CaY2Pt3 (P4/mmm)

CaY2Pt3 was built from CaSc2Pt3 (P4/mmm) by replacing Sc by Y.

Method
VASP relaxed the cell in r2SCAN, with PBE PAW potentials (Ca_sv, Y_sv, Pt), a 450 eV cutoff, Gaussian smearing of 0.1 eV. That geometry also served for RPA@r2SCAN (VASP). A copy was also relaxed with PBEsol (VASP) and the machine-learned potential PET-OMat-S.

Computing times, on virtual CPUs of a shared Intel Xeon server
Method | k-points | One run
r2SCAN (VASP) | 11×11×4 | 4.2 min on 1 CPU
PBEsol (VASP) | 11×11×4 | 1.7 min on 1 CPU
RPA@r2SCAN (VASP) | n/a | 4 h on 16 CPUs
PET-OMat-S | n/a | under 1 s on 1 CPU
One run is the wall time to compute the 6-atom cell from scratch, at fixed geometry with those k-points, plus any analysis of its bands, orbitals and charges, which differs between methods. The RPA's time for a cell covers about twenty starts of its program, on the primitive cell and several k-meshes, which count as one run.

The RPA's numerical error is about 5 meV per atom in a crystal with a clear gap and 15 in one without, or at times three times that, so it doesn't resolve smaller differences. The density of states is a broadened average over interpolated bands, and can be 20% or more from the value at the Fermi level itself.

Properties
Property | r2SCAN | PBEsol | RPA@r2SCAN | PET-OMat-S
Formation energy (eV/atom) | −1.213 | −1.077 | −1.140 | −1.126
Volume per atom (Å³) | 21.22 | 20.59 | n/a | 21.61
Bulk modulus (GPa) | n/a | n/a | n/a | 84
Density of states at E_F (states/eV per atom) | 0.45 | 0.46 | n/a | n/a

It has no band gap in r2SCAN, and the states at the Fermi level are mainly Pt p, Pt d and Y d.

Stability
At 0 K, PET-OMat-S finds no imaginary vibration in a supercell of 24 atoms.

Structure
The crystal is tetragonal (P4/mmm). Its primitive cell in POSCAR format:
CaY2Pt3
1.0
0 2.46 -2.46
0 2.46 2.46
10.5181 0 0
Ca Y Pt
1 2 3
Direct
0 0 0
0 0 0.3323
0 0 0.6677
0.5 0.5 0.5
0.5 0.5 0.1818
0.5 0.5 0.8182